Relaxed structures: SrVP2O8

In SrVP2O8, every V atom was replaced by Ti, Nb or Ta. Each began in the structure of SrVP2O8, and the atoms and the lattice relaxed within its symmetry.

SrVP2O8 (C2/m), spin-polarized, relaxed in r2SCAN+D3(BJ)-ATM:
{"group": "C2/m", "cell": {"a": 7.915, "b": 5.193, "c": 7.327, "beta": 94.79}, "sites": [["O", "4i", 0.1935, 0.5, 0.0962], ["O", "4i", 0.2292, 0, 0.5561], ["O", "8j", 0.0219, 0.2557, 0.3065], ["P", "4i", 0.1296, 0.5, 0.284], ["Sr", "2a", 0, 0, 0], ["V", "2c", 0, 0, 0.5]]}

SrVP2O8 (C2/m), spin-polarized, relaxed in HSE12s:
{"group": "C2/m", "cell": {"a": 7.995, "b": 5.151, "c": 7.367, "beta": 94.01}, "sites": [["O", "4i", 0.1962, 0.5, 0.0972], ["O", "4i", 0.2219, 0, 0.5639], ["O", "8j", 0.0307, 0.2554, 0.3103], ["P", "4i", 0.1357, 0.5, 0.2845], ["Sr", "2a", 0, 0, 0], ["V", "2c", 0, 0, 0.5]]}

SrVP2O8 (C2/m), spin-polarized, relaxed in HSE06:
{"group": "C2/m", "cell": {"a": 8.03, "b": 5.181, "c": 7.398, "beta": 94.01}, "sites": [["O", "4i", 0.1965, 0.5, 0.0968], ["O", "4i", 0.2219, 0, 0.5636], ["O", "8j", 0.0304, 0.2554, 0.3096], ["P", "4i", 0.1355, 0.5, 0.2842], ["Sr", "2a", 0, 0, 0], ["V", "2c", 0, 0, 0.5]]}

SrTiP2O8 (C2/m), relaxed in r2SCAN+D3(BJ)-ATM:
{"group": "C2/m", "cell": {"a": 8.062, "b": 5.204, "c": 7.327, "beta": 93.74}, "sites": [["O", "4i", 0.1939, 0.5, 0.0915], ["O", "4i", 0.23, 0, 0.5633], ["O", "8j", 0.0244, 0.2581, 0.307], ["P", "4i", 0.133, 0.5, 0.2814], ["Sr", "2a", 0, 0, 0], ["Ti", "2c", 0, 0, 0.5]]}

SrTiP2O8 (C2/m), relaxed in HSE12s:
{"group": "C2/m", "cell": {"a": 8.147, "b": 5.165, "c": 7.362, "beta": 92.84}, "sites": [["O", "4i", 0.1968, 0.5, 0.0931], ["O", "4i", 0.2234, 0, 0.5701], ["O", "8j", 0.0329, 0.2577, 0.3109], ["P", "4i", 0.139, 0.5, 0.2825], ["Sr", "2a", 0, 0, 0], ["Ti", "2c", 0, 0, 0.5]]}

SrTiP2O8 (C2/m), relaxed in HSE06:
{"group": "C2/m", "cell": {"a": 8.184, "b": 5.194, "c": 7.393, "beta": 92.84}, "sites": [["O", "4i", 0.1972, 0.5, 0.0926], ["O", "4i", 0.2233, 0, 0.5699], ["O", "8j", 0.0327, 0.2577, 0.3104], ["P", "4i", 0.139, 0.5, 0.2822], ["Sr", "2a", 0, 0, 0], ["Ti", "2c", 0, 0, 0.5]]}

SrNbP2O8 (C2/m), relaxed in PBEsol:
{"group": "C2/m", "cell": {"a": 8.227, "b": 5.329, "c": 7.413, "beta": 92.96}, "sites": [["Nb", "2c", 0, 0, 0.5], ["O", "4i", 0.2052, 0.5, 0.0896], ["O", "4i", 0.2342, 0, 0.5648], ["O", "8j", 0.0303, 0.2598, 0.297], ["P", "4i", 0.1362, 0.5, 0.2744], ["Sr", "2a", 0, 0, 0]]}

SrNbP2O8 (C2/m), relaxed in r2SCAN+D3(BJ)-ATM:
{"group": "C2/m", "cell": {"a": 8.16, "b": 5.317, "c": 7.452, "beta": 93.88}, "sites": [["Nb", "2c", 0, 0, 0.5], ["O", "4i", 0.2009, 0.5, 0.0917], ["O", "4i", 0.2362, 0, 0.5658], ["O", "8j", 0.0273, 0.2605, 0.2957], ["P", "4i", 0.1324, 0.5, 0.2737], ["Sr", "2a", 0, 0, 0]]}

SrNbP2O8 (C2/m), relaxed in HSE06:
{"group": "C2/m", "cell": {"a": 8.317, "b": 5.301, "c": 7.515, "beta": 92.95}, "sites": [["Nb", "2c", 0, 0, 0.5], ["O", "4i", 0.2043, 0.5, 0.091], ["O", "4i", 0.2271, 0, 0.5749], ["O", "8j", 0.0374, 0.2602, 0.2991], ["P", "4i", 0.1396, 0.5, 0.2734], ["Sr", "2a", 0, 0, 0]]}

SrTaP2O8 (C2/m), relaxed in r2SCAN+D3(BJ)-ATM:
{"group": "C2/m", "cell": {"a": 8.18, "b": 5.294, "c": 7.457, "beta": 93.84}, "sites": [["O", "4i", 0.2013, 0.5, 0.0923], ["O", "4i", 0.236, 0, 0.5651], ["O", "8j", 0.0284, 0.2593, 0.2962], ["P", "4i", 0.1336, 0.5, 0.2745], ["Sr", "2a", 0, 0, 0], ["Ta", "2c", 0, 0, 0.5]]}

SrTaP2O8 (C2/m), relaxed in HSE06:
{"group": "C2/m", "cell": {"a": 8.34, "b": 5.268, "c": 7.544, "beta": 92.99}, "sites": [["O", "4i", 0.2047, 0.5, 0.0919], ["O", "4i", 0.2276, 0, 0.5745], ["O", "8j", 0.0383, 0.2585, 0.2987], ["P", "4i", 0.1406, 0.5, 0.2738], ["Sr", "2a", 0, 0, 0], ["Ta", "2c", 0, 0, 0.5]]}

SrTaP2O8 (C2/m), held on the lattice of SrVP2O8, relaxed in r2SCAN:
{"group": "C2/m", "cell": {"a": 7.964, "b": 5.199, "c": 7.362, "beta": 94.58}, "sites": [["O", "4i", 0.1971, 0.5, 0.0891], ["O", "4i", 0.244, 0, 0.56], ["O", "8j", 0.0179, 0.2574, 0.2911], ["P", "4i", 0.1271, 0.5, 0.2719], ["Sr", "2a", 0, 0, 0], ["Ta", "2c", 0, 0, 0.5]]}

SrTaP2O8 (C2/m), held on the lattice of SrVP2O8, relaxed in PBEsol:
{"group": "C2/m", "cell": {"a": 7.991, "b": 5.195, "c": 7.298, "beta": 93.93}, "sites": [["O", "4i", 0.1995, 0.5, 0.0851], ["O", "4i", 0.2437, 0, 0.5585], ["O", "8j", 0.0183, 0.2569, 0.291], ["P", "4i", 0.1292, 0.5, 0.2712], ["Sr", "2a", 0, 0, 0], ["Ta", "2c", 0, 0, 0.5]]}

SrTaP2O8 (C2/m), held on the lattice of SrVP2O8, relaxed in r2SCAN+D3(BJ)-ATM:
{"group": "C2/m", "cell": {"a": 7.915, "b": 5.193, "c": 7.327, "beta": 94.78}, "sites": [["O", "4i", 0.196, 0.5, 0.0885], ["O", "4i", 0.2461, 0, 0.558], ["O", "8j", 0.0151, 0.2576, 0.2904], ["P", "4i", 0.1252, 0.5, 0.2718], ["Sr", "2a", 0, 0, 0], ["Ta", "2c", 0, 0, 0.5]]}

SrTaP2O8 (C2/m), held on the lattice of SrVP2O8, relaxed in HSE06:
{"group": "C2/m", "cell": {"a": 8.03, "b": 5.182, "c": 7.4, "beta": 94.01}, "sites": [["O", "4i", 0.1997, 0.5, 0.0885], ["O", "4i", 0.2393, 0, 0.5655], ["O", "8j", 0.024, 0.2566, 0.292], ["P", "4i", 0.1311, 0.5, 0.271], ["Sr", "2a", 0, 0, 0], ["Ta", "2c", 0, 0, 0.5]]}
